Relaxed structures: AuZn

In AuZn, a fraction x of the Zn atoms was replaced by Mg. Every composition used one cell of 6 atoms with 3 of these sites, and the atoms and the lattice relaxed.

AuZn (R-3m), relaxed in PBEsol (VASP):
{"group": "R-3m", "cell": {"a": 4.423, "c": 5.428}, "sites": [["Au", "3a", 0, 0, 0], ["Zn", "3b", 0, 0, 0.5]]}

AuZn (R-3m), relaxed in r2SCAN+D4 (VASP):
{"group": "R-3m", "cell": {"a": 4.437, "c": 5.441}, "sites": [["Au", "3a", 0, 0, 0], ["Zn", "3b", 0, 0, 0.5]]}

Au3MgZn2 (P-3m1), relaxed in r2SCAN+D4 (VASP):
{"group": "P-3m1", "cell": {"a": 4.485, "c": 5.538}, "sites": [["Au", "1a", 0, 0, 0], ["Au", "2d", "1/3", "2/3", 0.709], ["Mg", "1b", 0, 0, 0.5], ["Zn", "2d", "1/3", "2/3", 0.2019]]}

AuMg (R-3m), relaxed in PBEsol (VASP):
{"group": "R-3m", "cell": {"a": 4.607, "c": 5.64}, "sites": [["Au", "3a", 0, 0, 0], ["Mg", "3b", 0, 0, 0.5]]}
